Computed properties of Ti2N (P-31m)

Ti2N was built from Nb2N (P-31m) by replacing Nb by Ti.

Method
Structure relaxed by r2SCAN in our DFT code. Relaxed separately: PBEsol (our DFT code).

Computing times, on virtual CPUs of a shared AMD EPYC server
Method | k-points | One run
r2SCAN (our DFT code) | 7×7×6 | 32 s on 1 CPU
PBEsol (our DFT code) | 7×7×6 | 19 s on 1 CPU
rMS-RPBEl (VASP) | 7×7×6 | not given
LAK (VASP) | 7×7×6 | not given
HSE06 (our DFT code) | 7×7×6 | 39 s on 4 CPUs
PBEsol+DMFT (w2dynamics) | 8×10×10 | not given
One run is the wall time to compute the 9-atom cell from scratch, at fixed geometry with those k-points, plus any analysis of its bands, orbitals and charges, which differs between methods. DMFT's k-points and times are for primitive cells, which can have fewer atoms, and one run covers its bands and all the iterations of its loop.

The resistivity is only the part that phonons cause in a perfect, ordered crystal, by the Boltzmann equation with harmonic phonons and no thermal expansion. In tests, half of 74 compounds measured 1.1 to 2 times r2SCAN's value, or 1.2 to 2.1 times PBEsol's, in part from their defects. A quarter measured more, carbides often several times as much, and a few about a third less than was computed. With a mean free path under about 3 nm a real metal's resistivity begins to saturate. That is left out, and may be why PBEsol puts titanium's and vanadium's about 25% high. Vanadium's is 60% high in r2SCAN, which makes its coupling too strong. The mean over directions is the inverse of the mean conductivity, and is near a polycrystal's value.

Properties
Formation energy (eV/atom): r2SCAN gives −1.403, PBEsol gives −1.408
Volume per atom (Å³): r2SCAN gives 12.17, PBEsol gives 11.91
Resistivity from phonons at 300 K (mean over directions), in μΩ cm: r2SCAN gives 105.1, PBEsol gives 89.5
Bulk modulus (GPa): PBEsol gives 215

It has no band gap in r2SCAN, and the states at the Fermi level are mainly Ti d. It has none in HSE06 either. Dynamical mean-field theory (PBEsol+DMFT in w2dynamics; U = 4.6 eV and J = 0.57 eV on Ti d; a static U of 6 eV on N p) describes the paramagnet at 600 K. Such results depend on U and J, and some true Mott insulators stay metals. The paramagnet is a Fermi liquid. It has a mass enhancement of 1.2 and no large unscreened d moment.

Experiment
A sample of this composition has been made, with a cell that fits P42/mnm (quoted by Ji et al., 2018).

Stability
At 0 K, r2SCAN finds no imaginary vibration in a supercell of 72 atoms.

Structure
The crystal is trigonal (P-31m). Its primitive cell in POSCAR format:
Ti2N
1.0
5.1599 0 0
-2.5799 4.4686 0
0 0 4.7521
N Ti
3 6
Direct
0 0 0
0.3333 0.6667 0.5
0.6667 0.3333 0.5
0.3328 0 0.2528
0.6672 0 0.7472
0 0.3328 0.2528
0 0.6672 0.7472
0.6672 0.6672 0.2528
0.3328 0.3328 0.7472